Relaxed structures: YSc5N6

One point defect at a time was put into YSc5N6: Sc vacancy (site 1 of 3); N interstitial; Li interstitial. The perfect cell has 24 atoms. Its lattice was held, and the atoms relaxed.

A neutral Sc vacancy (site 1 of 3) in YSc5N6 (C2/m), 24-atom cell, spin-polarized, relaxed in PBE (VASP):
23
Lattice="0 6.4889 0 1.8738 -3.2445 -5.3013 -8.426 -1.6222 0.0022" pbc="T T T"
Sc -3.775 -3.274 -5.285
Sc -3.751 0.022 -5.28
N -2.792 -1.602 -3.982
N -0.028 0.007 -4.04
N -2.858 1.605 -3.976
N -0.229 3.243 -3.96
N -5.479 -3.146 -3.915
N -5.481 -0.103 -3.913
Y 0.937 -1.622 -2.651
Sc -4.675 1.618 -2.701
Y 0.937 1.622 -2.651
Sc -1.935 3.24 -2.662
Sc -4.617 -1.617 -2.637
Sc -1.877 0.005 -2.598
N -1.071 1.725 -1.386
N -1.073 4.768 -1.384
N -6.323 -1.621 -1.339
N -3.694 0.017 -1.324
N -6.524 1.615 -1.259
N -3.76 3.225 -1.318
Sc -2.802 1.601 -0.019
Sc 0 3.244 0
Sc -2.777 4.897 -0.015

A neutral N interstitial in YSc5N6 (C2/m), 24-atom cell, relaxed in PBE (VASP):
25
Lattice="0 6.4889 0 1.8738 -3.2445 -5.3013 -8.426 -1.6222 0.0022" pbc="T T T"
Sc 1.794 3.233 -5.284
Sc 1.571 -0.008 -5.195
N -2.804 1.621 -4.054
N -5.636 -3.279 -4.001
N -2.892 -1.639 -4.012
N -5.638 0.014 -4
N -0.172 -0.02 -3.957
N -0.095 3.244 -4.024
Sc -4.546 1.608 -2.839
Sc -4.696 -1.633 -2.687
Sc -1.946 -0.023 -2.633
Y 0.86 1.624 -2.632
Sc -1.964 3.249 -2.648
Y 0.865 4.848 -2.635
N -6.012 1.614 -1.571
N -3.752 -0.049 -1.368
N -3.732 3.274 -1.375
N -6.556 -1.632 -1.264
N -1.113 1.598 -1.292
N -1.081 4.873 -1.291
N -7.077 1.609 -0.89
Sc -2.913 4.875 -0.052
Sc -5.638 -0.03 -0.002
Sc -2.919 1.593 -0.046
Sc -5.634 3.246 -0.003

A neutral Li interstitial in YSc5N6 (C2/m), 24-atom cell, relaxed in PBE (VASP):
25
Lattice="0 6.4889 0 1.8738 -3.2445 -5.3013 -8.426 -1.6222 0.0022" pbc="T T T"
Sc -0.935 -1.609 -5.273
Sc -6.538 1.627 -5.269
Sc -0.943 1.618 -5.278
Sc -6.502 -1.624 -5.246
Sc -3.686 0.005 -5.241
N -5.506 -3.239 -3.967
N -5.556 0 -3.96
N -0.048 -0.002 -4.015
N -0.018 3.254 -4.006
N -2.793 -1.632 -3.904
N -2.794 1.634 -3.912
Li -3.683 3.241 -3.272
Sc -4.703 -1.493 -2.565
Sc -1.894 0.001 -2.633
Sc -4.714 1.495 -2.568
Y 0.919 1.61 -2.644
Y -7.435 3.258 -2.623
Sc -1.684 3.263 -2.513
N -3.751 0.003 -1.312
N -3.721 3.252 -1.329
N -6.48 -1.61 -1.235
N -6.478 1.615 -1.237
N -0.947 1.629 -1.241
N -0.932 4.87 -1.246
Sc -5.599 0.002 -0.103
